Relaxed structures: ZrWMo2N4

In ZrWMo2N4, every Mo atom was replaced by Ti or Hf. Each began in the structure of ZrWMo2N4, and the atoms and the lattice relaxed within its symmetry.

ZrWMo2N4 (P-3m1), unstable to distortion according to a learned potential, relaxed in PBEsol (VASP):
{"group": "P-3m1", "cell": {"a": 2.878, "c": 11.526}, "sites": [["Mo", "2c", 0, 0, 0.2541], ["N", "2d", "1/3", "2/3", 0.3796], ["N", "2d", "1/3", "2/3", 0.8633], ["W", "1b", 0, 0, 0.5], ["Zr", "1a", 0, 0, 0]]}

ZrWHf2N4 (P-3m1), held on the lattice of ZrWMo2N4, relaxed in PBEsol (VASP):
{"group": "P-3m1", "cell": {"a": 2.879, "c": 11.525}, "sites": [["Hf", "2c", 0, 0, 0.2518], ["N", "2d", "1/3", "2/3", 0.3804], ["N", "2d", "1/3", "2/3", 0.8704], ["W", "1b", 0, 0, 0.5], ["Zr", "1a", 0, 0, 0]]}
